Computed properties of BeCdGe2Sb4 (I-4)

BeCdGe2Sb4 was derived from BeCdGe2As4 (I-4) by replacing As by Sb.

Our DFT code relaxed the cell in r2SCAN, with our DFT code's soft PAW datasets, plane waves to 500 eV, Gaussian smearing of 0.1 eV. A copy was also relaxed with the hybrid HSE06 (our DFT code), PBEsol (our DFT code) and r2SCAN+SOC (our DFT code).

Computing times, on virtual CPUs of a shared AMD EPYC server
Method | k-points | One run
r2SCAN (our DFT code) | 9×9×9 | 2.9 min on 2 CPUs
PBEsol (our DFT code) | 9×9×9 | 2.8 min on 1 CPU
r2SCAN+SOC (our DFT code) | 9×9×9 | 2.3 min on 6 CPUs
HSE06 (our DFT code) | 9×9×9 | 2 min on 16 CPUs
One run is the wall time to compute the 8-atom cell from scratch, at fixed geometry with those k-points, plus any analysis of its bands, orbitals and charges, which differs between methods.

The crystal is tetragonal (I-4). Its primitive cell in extended XYZ format, in Å:
8
Lattice="6.0866 0 4.3186 6.0866 0 -4.3186 -6.0866 4.3186 0" pbc="T T T"
Be 0 0 0
Ge 6.087 0 0
Ge 3.043 2.159 2.159
Sb 4.668 0.072 2.278
Sb 7.506 2.278 -0.072
Sb -1.419 4.247 -2.278
Sb 1.419 2.041 0.072
Cd 3.043 2.159 -2.159

Be has 4 Sb at 2.49 Å; Cd has 4 Sb at 2.76 Å; Ge has 4 Sb at 2.65 to 2.68 Å.

At 0 K, r2SCAN finds no imaginary vibration at the zone centre. In r2SCAN it is unstable against its elements.

Property | r2SCAN | HSE06 | PBEsol | r2SCAN+SOC
Band gap (eV) | 0.15 | 0.45 | 0.00 | 0.00
Formation energy (eV/atom) | 0.021 | 0.007 | 0.087 | 0.020
Volume per atom (Å³) | 28.38 | 28.23 | 27.86 | 28.39
Harmonic-mean electron mass (m_e) | n/a | 0.175 | n/a | n/a
Harmonic-mean hole mass (m_e) | n/a | 0.10 | n/a | n/a
Highest TO phonon at Γ (cm⁻¹) | 440 | n/a | 450 | n/a

AK13 in the program VASP disagrees on the harmonic-mean electron mass, giving 0.043 m_e.